Hexagonal V2AlB from first principles

This crystal was built from V2AlC (P63/mmc) by replacing C by B.

The geometry is from PBEsol (our DFT code, 420 eV cutoff) under symmetry constraints. Values from the machine-learned potential MACE-MPA-0 and PBE (VASP) follow a separate relaxation.

Computing times, on virtual CPUs of a shared Intel Xeon (Granite Rapids) server
Method | k-points | One run
PBEsol (our DFT code) | 14×14×3 | 27 s on 1 CPU
PBE (VASP) | 14×14×3 | not given
r2SCAN (our DFT code) | 14×14×3 | 15 s on 1 CPU
MACE-MPA-0 | n/a | under 1 s on 1 CPU
One run is the wall time to compute the 8-atom cell from scratch, at fixed geometry with those k-points, plus any analysis of its bands, orbitals and charges, which differs between methods.

The density of states is a broadened average over interpolated bands, and can be 20% or more from the value at the Fermi level itself. The resistivity is only the part that phonons cause in a perfect, ordered crystal, by the Boltzmann equation with harmonic phonons and no thermal expansion. In tests, half of 39 compounds measured 1.2 to 2 times PBEsol's, in part from their defects. A third measured more, carbides often several times as much, and a few somewhat less. The mean over directions is the inverse of the mean conductivity, and is near a polycrystal's value.

Formation energy (eV/atom): PBEsol gives −0.362, MACE-MPA-0 gives −0.307, PBE gives −0.355
Volume per atom (Å³): PBEsol gives 12.30, MACE-MPA-0 gives 12.62, PBE gives 12.66
Resistivity from phonons at 300 K (mean over directions), in μΩ cm: PBEsol gives 14.7
Bulk modulus (GPa): PBEsol gives 164, MACE-MPA-0 gives 165
Density of states at E_F (states/eV per atom): PBEsol gives 0.38, PBE gives 0.40
Shear modulus (GPa): PBEsol gives 118, MACE-MPA-0 gives 77
Debye temperature from elasticity (K): PBEsol gives 712, MACE-MPA-0 gives 583
Highest phonon at Γ (cm⁻¹): PBEsol gives 709, MACE-MPA-0 gives 560

It has no band gap in PBEsol, and the states at the Fermi level are mainly V d.

At 0 K, PBEsol finds no imaginary vibration in a supercell of 144 atoms.

Hexagonal, P63/mmc (No. 194), with a = 2.938 Å, c = 13.163 Å
B 2a (0, 0, 0)
Al 2c (1/3, 2/3, 1/4)
V 4f (2/3, 1/3, 0.0886)